Relaxed structures: AlPO4

In AlPO4, every Al atom was replaced by B, Sc or Ga. Each began in the structure of AlPO4, and the atoms and the lattice relaxed within its symmetry.

ScPO4 (I-4), relaxed in PBE (VASP):
{"group": "I-4", "cell": {"a": 5.722, "c": 8.098}, "sites": [["O", "8g", 0.0078, 0.28, 0.14], ["P", "2c", 0, 0.5, 0.25], ["Sc", "2a", 0, 0, 0]]}

GaPO4 (I-4), held on the lattice of AlPO4, relaxed in PBE (VASP):
{"group": "I-4", "cell": {"a": 5.094, "c": 7.457}, "sites": [["Ga", "2a", 0, 0, 0], ["O", "8g", 0.1216, 0.2789, 0.1344], ["P", "2c", 0, 0.5, 0.25]]}
